Trigonal TaMo4S6Se4 from first principles

TaMo4S6Se4 was modelled from TaSn4S6Se4 (P3m1; itself made from SnS2 by substitution) by replacing Sn by Mo.

Structure relaxed by r2SCAN+rVV10 in the program VASP. Also run on that structure: the hybrid HSE06 (VASP).

Computing times, on virtual CPUs of a shared Intel Xeon server
Method | k-points | One run
r2SCAN+rVV10 (VASP) | 11×11×1 | 4.8 min on 12 CPUs
LAK (VASP) | 11×11×1 | 34 min on 2 CPUs
HSE06 (VASP) | 10×10×1 | 31 min on 16 CPUs
One run is the wall time to compute the 15-atom cell from scratch, at fixed geometry with those k-points, plus any analysis of its bands, orbitals and charges, which differs between methods. HSE06 (VASP) takes its exact exchange from every second k-point along each axis.

A machine-learned potential finds that this structure, once disturbed, distorts and gains at least 86 meV per atom. The formation energy's elemental references include the S8 molecule. HSE06 tends to make a metal's bands too wide and its moments too large, so a GGA is often nearer to measurement. The density of states is a broadened average over interpolated bands, and can be 20% or more from the value at the Fermi level itself.

The crystal is trigonal, P3m1 (No. 156), with a = 3.300 Å, c = 30.507 Å. Its sites are S 1b (1/3, 2/3, 0.0541), 1c (2/3, 1/3, 0.1457), 1b (1/3, 2/3, 0.2445), 1c (2/3, 1/3, 0.5498), 1c (2/3, 1/3, 0.7539), 1b (1/3, 2/3, 0.8528); Se 1c (2/3, 1/3, 0.3410), 1b (1/3, 2/3, 0.4517), 1b (1/3, 2/3, 0.6568), 1c (2/3, 1/3, 0.9494); Mo 1a (0, 0, 0.0054), 1a (0, 0, 0.1950), 1a (0, 0, 0.3964), 1a (0, 0, 0.8034); Ta 1a (0, 0, 0.6001).

Property | Method and value
Formation energy (eV/atom) | r2SCAN+rVV10 gives −0.733
Volume per atom (Å³) | r2SCAN+rVV10 gives 19.19
Density of states within 0.4 eV of E_F (states/eV per atom) | r2SCAN+rVV10 gives 0.47, HSE06 gives 0.33

It has no band gap in r2SCAN+rVV10. It has none in HSE06 either.